Computed properties of Hf2SSe3 (Pmn21)

The starting structure is a calculated one from the Open Quantum Materials Database.

How was it computed?
Structure relaxed by HSE06+D3 in the program VASP. Relaxed separately: r2SCAN+D3(BJ) (our DFT code) and the machine-learned potential PET-OMAD-S+D3(BJ).

Computing times, on virtual CPUs of a shared AMD EPYC server
Method | k-points | One run
HSE06+D3 (VASP) | 5×3×2 | not given
r2SCAN+D3(BJ) (our DFT code) | 7×4×2 | 2 min on 1 CPU
GLLB-SC (GPAW) | 7×4×2 | not given
mTASK (VASP) | 7×4×2 | not given
HISS (our DFT code) | 5×3×2 | 2.9 min on 2 CPUs
PET-OMAD-S+D3(BJ) | n/a | under 1 s on 1 CPU
One run is the wall time to compute the 12-atom cell from scratch, at fixed geometry with those k-points, plus any analysis of its bands, orbitals and charges, which differs between methods. Semilocal runs correct the energies, forces and stresses of HSE06+D3 (VASP) and HISS (our DFT code) for a coarse k-mesh, and a single run's time leaves them out.

The formation energy's elemental references include the S8 molecule. HSE06+D3 (VASP): In tests on layered crystals, this functional mostly had a layer's own lattice within 1%, but put the layers 2 to 3% too far apart. The HSE06+D3 k-mesh is coarse, which can put its gap about 0.05 eV off.

Where are the atoms?
{"space_group": "Pmn21 (No. 31)", "abc_angstrom": [3.706, 6.417, 12.732], "angles": [90, 90, 90], "sites": [["S", "2a", 0, 0.0836, 0.6069], ["Se", "2a", 0, 0.416, 0.1216], ["Se", "2a", 0, 0.7485, 0.8743], ["Se", "2a", 0, 0.7498, 0.3752], ["Hf", "2a", 0, 0.0804, 0.9992], ["Hf", "2a", 0, 0.4147, 0.4987]]}

What does the calculation predict?
Band gap (eV): HSE06+D3 gives 1.28, r2SCAN+D3(BJ) gives 0.93
Formation energy (eV/atom): r2SCAN+D3(BJ) gives −1.632, PET-OMAD-S+D3(BJ) gives −1.396
Volume per atom (Å³): HSE06+D3 gives 25.23, r2SCAN+D3(BJ) gives 24.88, PET-OMAD-S+D3(BJ) gives 22.34
Bulk modulus (GPa): PET-OMAD-S+D3(BJ) gives 44

In HSE06+D3 the valence edge is mainly Se p. LDA in the program GPAW disagrees on the band gap, giving 0.46 eV. rVV10 in our DFT code disagrees on the band gap, giving 0.58 eV.

What is known of its stability?
At 0 K, rVV10 in our DFT code finds no imaginary vibration at the zone centre.